Relaxed structures: TaGe

In TaGe, a fraction x of the Ge atoms was replaced by P. Every composition used one cell of 8 atoms with 4 of these sites, and the atoms and the lattice relaxed.

TaGe (Fdd2), relaxed in r2SCAN (our DFT code):
{"group": "Fdd2", "cell": {"a": 4.885, "b": 4.886, "c": 11.933}, "sites": [["Ge", "8a", 0, 0, 0.5843], ["Ta", "8a", 0, 0, 0.9984]]}

TaGe (Fdd2), relaxed in PBEsol (our DFT code):
{"group": "Fdd2", "cell": {"a": 4.867, "b": 4.868, "c": 11.815}, "sites": [["Ge", "8a", 0, 0, 0.5839], ["Ta", "8a", 0, 0, 0.9988]]}

TaGe (Fdd2), relaxed in OFR2 (VASP):
{"group": "Fdd2", "cell": {"a": 4.866, "b": 4.868, "c": 11.878}, "sites": [["Ge", "8a", 0, 0, 0.5843], ["Ta", "8a", 0, 0, 0.9984]]}

TaGe (Fdd2), relaxed in r2SCAN+SOC (our DFT code):
{"group": "Fdd2", "cell": {"a": 4.885, "b": 4.886, "c": 11.922}, "sites": [["Ge", "8a", 0, 0, 0.5843], ["Ta", "8a", 0, 0, 0.9984]]}

TaGe (started in Fdd2), relaxed in HISS+SOC (our DFT code):
{"group": "I4_1md", "cell": {"a": 3.447, "c": 11.814}, "sites": [["Ge", "4a", 0, 0, 0.4159], ["Ta", "4a", 0, 0, 0.0014]]}

TaGe (Fdd2), relaxed in HSE06 (our DFT code):
{"group": "Fdd2", "cell": {"a": 4.886, "b": 4.888, "c": 11.877}, "sites": [["Ge", "8a", 0, 0, 0.5841], ["Ta", "8a", 0, 0, 0.9986]]}

TaGe (started in Fdd2), relaxed in LDA (SIESTA):
{"group": "I4_1md", "cell": {"a": 3.415, "c": 11.788}, "sites": [["Ge", "4a", 0, 0, 0.4157], ["Ta", "4a", 0, 0, 0.0016]]}

Ta4Ge3P (C2), relaxed in PBEsol (our DFT code):
{"group": "C2", "cell": {"a": 4.831, "b": 11.61, "c": 4.828, "beta": 90.23}, "sites": [["Ge", "2b", 0, 0.0858, 0.5], ["Ge", "4c", 0.2399, 0.3342, 0.2567], ["P", "2a", 0, 0.5796, 0], ["Ta", "2a", 0, 0.0034, 0], ["Ta", "2b", 0, 0.5042, 0.5], ["Ta", "4c", 0.2373, 0.7447, 0.2387]]}

Ta4Ge3P (C2), relaxed in OFR2 (VASP):
{"group": "C2", "cell": {"a": 4.836, "b": 11.665, "c": 4.834, "beta": 90.16}, "sites": [["Ge", "2b", 0, 0.0858, 0.5], ["Ge", "4c", 0.241, 0.3345, 0.2567], ["P", "2a", 0, 0.5801, 0], ["Ta", "2a", 0, 0.0033, 0], ["Ta", "2b", 0, 0.5037, 0.5], ["Ta", "4c", 0.2387, 0.7444, 0.239]]}

Ta4Ge3P (C2), relaxed in r2SCAN+SOC (our DFT code):
{"group": "C2", "cell": {"a": 4.852, "b": 11.704, "c": 4.85, "beta": 90.24}, "sites": [["Ge", "2b", 0, 0.0855, 0.5], ["Ge", "4c", 0.2405, 0.3346, 0.2558], ["P", "2a", 0, 0.5804, 0], ["Ta", "2a", 0, 0.0036, 0], ["Ta", "2b", 0, 0.5038, 0.5], ["Ta", "4c", 0.2385, 0.7442, 0.2398]]}

Ta2GeP (Pc), relaxed in PBEsol (our DFT code):
{"group": "Pc", "cell": {"a": 4.795, "b": 4.789, "c": 6.186, "beta": 112.73}, "sites": [["Ge", "2a", 0.0909, 0.1198, 0.1699], ["P", "2a", 0.5747, 0.3703, 0.6617], ["Ta", "2a", 0.5082, 0.1326, 0.0006], ["Ta", "2a", 0.9916, 0.3824, 0.4986]]}

Ta2GeP (Pc), relaxed in OFR2 (VASP):
{"group": "Pc", "cell": {"a": 4.804, "b": 4.799, "c": 6.216, "beta": 112.67}, "sites": [["Ge", "2a", 0.0905, 0.1199, 0.1701], ["P", "2a", 0.5756, 0.3709, 0.6626], ["Ta", "2a", 0.5072, 0.1318, 0.9999], ["Ta", "2a", 0.9921, 0.3818, 0.4982]]}

Ta2GeP (Pc), relaxed in r2SCAN+SOC (our DFT code):
{"group": "Pc", "cell": {"a": 4.818, "b": 4.812, "c": 6.231, "beta": 112.66}, "sites": [["Ge", "2a", 0.0901, 0.1202, 0.1698], ["P", "2a", 0.576, 0.371, 0.663], ["Ta", "2a", 0.507, 0.1317, 0.9997], ["Ta", "2a", 0.9923, 0.3818, 0.4983]]}

Ta2GeP (Pc), relaxed in HISS+SOC (our DFT code):
{"group": "Pc", "cell": {"a": 4.799, "b": 4.794, "c": 6.184, "beta": 112.71}, "sites": [["Ge", "2a", 0.0894, 0.1198, 0.1695], ["P", "2a", 0.5767, 0.3709, 0.6635], ["Ta", "2a", 0.5064, 0.1313, 0.9997], ["Ta", "2a", 0.9929, 0.3817, 0.4982]]}

Ta2GeP (Pc), relaxed in HSE06 (our DFT code):
{"group": "Pc", "cell": {"a": 4.813, "b": 4.807, "c": 6.209, "beta": 112.73}, "sites": [["Ge", "2a", 0.0902, 0.1201, 0.1696], ["P", "2a", 0.576, 0.3706, 0.6632], ["Ta", "2a", 0.507, 0.1315, 0], ["Ta", "2a", 0.9922, 0.3814, 0.4979]]}

Ta2GeP (Pc), relaxed in LDA (SIESTA):
{"group": "Pc", "cell": {"a": 4.761, "b": 4.756, "c": 6.158, "beta": 112.75}, "sites": [["Ge", "2a", 0.9084, 0.1204, 0.8296], ["P", "2a", 0.4255, 0.3703, 0.3384], ["Ta", "2a", 0.009, 0.3822, 0.5015], ["Ta", "2a", 0.4917, 0.1329, 0.9997]]}

Ta4GeP3 (C2), relaxed in PBEsol (our DFT code):
{"group": "C2", "cell": {"a": 4.739, "b": 11.327, "c": 4.739, "beta": 91.27}, "sites": [["Ge", "2a", 0, 0.5852, 0], ["P", "2b", 0, 0.0813, 0.5], ["P", "4c", 0.2458, 0.8323, 0.246], ["Ta", "2a", 0, 0.9982, 0], ["Ta", "2b", 0, 0.498, 0.5], ["Ta", "4c", 0.2432, 0.2517, 0.2572]]}

Ta4GeP3 (C2), relaxed in OFR2 (VASP):
{"group": "C2", "cell": {"a": 4.749, "b": 11.398, "c": 4.749, "beta": 91.14}, "sites": [["Ge", "2b", 0, 0.0851, 0.5], ["P", "2a", 0, 0.5816, 0], ["P", "4c", 0.2464, 0.3326, 0.7466], ["Ta", "2a", 0, 0.9981, 0], ["Ta", "2b", 0, 0.4981, 0.5], ["Ta", "4c", 0.2438, 0.7513, 0.7568]]}

Ta4GeP3 (C2), relaxed in r2SCAN+SOC (our DFT code):
{"group": "C2", "cell": {"a": 4.76, "b": 11.425, "c": 4.76, "beta": 91.08}, "sites": [["Ge", "2b", 0, 0.085, 0.5], ["P", "2a", 0, 0.5818, 0], ["P", "4c", 0.2465, 0.3327, 0.7464], ["Ta", "2a", 0, 0.9979, 0], ["Ta", "2b", 0, 0.498, 0.5], ["Ta", "4c", 0.2439, 0.7513, 0.7568]]}
